Relaxed structures: ZrTi2N3

In ZrTi2N3, every Ti atom was replaced by V or Ru. Each began in the structure of ZrTi2N3, and the atoms and the lattice relaxed within its symmetry.

ZrV2N3 (I4/mmm), unstable to distortion according to a learned potential, relaxed in PBEsol (VASP):
{"group": "I4/mmm", "cell": {"a": 3.03, "c": 12.862}, "sites": [["N", "2b", 0, 0, 0.5], ["N", "4e", 0, 0, 0.1699], ["V", "4e", 0, 0, 0.3208], ["Zr", "2a", 0, 0, 0]]}

ZrV2N3 (I4/mmm), held on the lattice of ZrTi2N3, relaxed in PBEsol (VASP):
{"group": "I4/mmm", "cell": {"a": 3.079, "c": 13.015}, "sites": [["N", "2b", 0, 0, 0.5], ["N", "4e", 0, 0, 0.17], ["V", "4e", 0, 0, 0.3199], ["Zr", "2a", 0, 0, 0]]}
